Relaxed structures: Y2TaNbO8

In Y2TaNbO8, one Y atom in 4 (site 2 of 2) was replaced by Zr, La or Hf. All runs used one cell of 24 atoms, in which the atoms and the lattice relaxed.

Zr substituting for Y (site 2 of 2) in Y2TaNbO8 (C2), 1 in 4, spin-polarized, relaxed in r2SCAN (VASP):
24
Lattice="0.1331 -5.42 3.8148 0.1331 5.42 3.8148 -6.9567 0 0.0153" pbc="T T T"
O -2.547 -0.324 0.827
Nb -4.315 1.156 0.963
O -6.082 -0.324 1.1
O -4.615 -2.288 2.451
O -1.122 3.071 2.599
Y -2.522 -1.418 2.846
O -4.156 0.43 2.782
Ta -6.012 -1.086 2.9
Y -5.974 4.002 2.895
O -0.772 0.265 2.977
O -0.418 -2.349 3.127
O -3.881 3.132 3.29
O -6.098 2.218 4.35
O -2.782 -3.1 4.464
O -5.712 -0.333 4.663
Y -0.703 -4.028 4.77
Nb -0.703 1.134 4.77
Zr -4.182 1.451 4.778
O -2.651 -0.333 4.893
O -5.581 -3.1 5.092
O -2.265 2.218 5.206
O -0.635 0.265 6.564
Ta -2.351 -1.086 6.656
O -4.207 0.43 6.774

Zr substituting for Y (site 2 of 2) in Y2TaNbO8 (C2), 1 in 4, spin-polarized, relaxed in PBE (Quantum ESPRESSO):
24
Lattice="0.1395 -5.4676 3.8467 0.1395 5.4676 3.8467 -6.9646 0 0.004" pbc="T T T"
O -2.54 -0.332 0.834
Nb -4.318 1.151 0.964
O -6.096 -0.332 1.094
O -4.622 -2.302 2.452
O -1.117 3.118 2.592
O -4.159 0.433 2.8
Y -2.525 -1.438 2.864
Ta -6.015 -1.08 2.915
Y -5.972 4.03 2.911
O -0.775 0.276 3
O -0.415 -2.349 3.179
O -3.874 3.166 3.324
O -6.115 2.23 4.376
O -2.782 -3.14 4.483
O -5.706 -0.337 4.698
Y -0.696 -4.057 4.809
Nb -0.696 1.118 4.809
Zr -4.178 1.465 4.811
O -2.651 -0.337 4.924
O -5.575 -3.14 5.139
O -2.242 2.23 5.246
O -0.617 0.276 6.618
Ta -2.342 -1.08 6.707
O -4.198 0.433 6.822

La substituting for Y (site 2 of 2) in Y2TaNbO8 (C2), 1 in 4, relaxed in r2SCAN (VASP):
24
Lattice="0.1762 -5.5529 3.8594 0.1762 5.5529 3.8594 -7.1015 0 -0.0581" pbc="T T T"
O -2.455 -0.383 0.789
Nb -4.394 1.179 0.929
O -6.334 -0.383 1.068
O -1.109 3.232 2.521
O -4.661 -2.295 2.6
O -4.226 0.304 2.628
Ta -6.109 -1.136 2.834
Y -6.106 4.11 2.842
Y -2.507 -1.443 2.874
O -0.862 0.37 3.051
O -3.952 3.258 3.117
O -0.402 -2.321 3.253
O -2.782 -3.258 4.429
O -6.41 2.359 4.396
O -5.953 -0.364 4.61
Y -0.667 -4.114 4.817
Nb -0.667 1.15 4.817
La -4.218 1.46 4.788
O -2.483 -0.364 4.966
O -5.654 -3.258 5.147
O -2.026 2.359 5.179
O -0.473 0.37 6.583
Ta -2.328 -1.136 6.742
O -4.21 0.304 6.948

La substituting for Y (site 2 of 2) in Y2TaNbO8 (C2), 1 in 4, relaxed in PBE (Quantum ESPRESSO):
24
Lattice="0.1752 -5.6054 3.8786 0.1752 5.6054 3.8786 -7.1415 0 -0.0547" pbc="T T T"
O -2.451 -0.395 0.791
Nb -4.42 1.192 0.935
O -6.389 -0.395 1.08
O -1.116 3.273 2.528
O -4.684 -2.305 2.604
O -4.239 0.313 2.639
Y -2.52 -1.455 2.887
Ta -6.143 -1.146 2.853
Y -6.144 4.151 2.862
O -0.88 0.378 3.07
O -3.98 3.301 3.146
O -0.406 -2.333 3.276
O -6.449 2.371 4.415
O -2.799 -3.299 4.452
O -5.973 -0.371 4.635
Y -0.674 -4.157 4.841
Nb -0.674 1.161 4.841
La -4.244 1.473 4.814
O -2.516 -0.371 4.993
O -5.69 -3.299 5.176
O -2.04 2.371 5.213
O -0.467 0.378 6.613
Ta -2.346 -1.146 6.775
O -4.25 0.313 6.989

Hf substituting for Y (site 2 of 2) in Y2TaNbO8 (C2), 1 in 4, spin-polarized, relaxed in r2SCAN (VASP):
24
Lattice="0.1293 -5.4016 3.8004 0.1293 5.4016 3.8004 -6.9584 0 0.0224" pbc="T T T"
O -2.558 -0.317 0.823
Nb -4.317 1.161 0.964
O -6.076 -0.317 1.105
O -4.617 -2.288 2.431
O -1.122 3.051 2.604
Y -2.527 -1.413 2.834
O -4.153 0.445 2.789
Ta -6.011 -1.091 2.9
Y -5.977 3.988 2.895
O -0.772 0.256 2.968
O -0.423 -2.351 3.102
O -3.887 3.114 3.297
O -6.087 2.199 4.347
O -2.785 -3.078 4.46
O -5.696 -0.327 4.653
Y -0.708 -4.017 4.753
Nb -0.708 1.141 4.753
Hf -4.187 1.441 4.764
O -2.678 -0.327 4.876
O -5.589 -3.078 5.069
O -2.288 2.199 5.182
O -0.644 0.256 6.539
Ta -2.363 -1.091 6.629
O -4.222 0.445 6.74

Hf substituting for Y (site 2 of 2) in Y2TaNbO8 (C2), 1 in 4, spin-polarized, relaxed in PBE (Quantum ESPRESSO):
24
Lattice="0.1378 -5.4553 3.8371 0.1378 5.4553 3.8371 -6.9754 0 0.0078" pbc="T T T"
O -2.553 -0.328 0.829
Nb -4.325 1.156 0.964
O -6.098 -0.328 1.099
O -4.629 -2.3 2.439
O -1.119 3.104 2.591
O -4.158 0.445 2.804
Y -2.529 -1.434 2.854
Ta -6.025 -1.085 2.916
Y -5.983 4.021 2.912
O -0.776 0.269 2.991
O -0.418 -2.351 3.166
O -3.883 3.155 3.327
O -6.117 2.218 4.375
O -2.788 -3.126 4.477
O -5.702 -0.332 4.69
Y -0.7 -4.051 4.797
Nb -0.7 1.12 4.797
Hf -4.187 1.458 4.801
O -2.673 -0.332 4.912
O -5.587 -3.126 5.125
O -2.258 2.218 5.227
O -0.624 0.269 6.604
Ta -2.35 -1.085 6.686
O -4.217 0.445 6.798
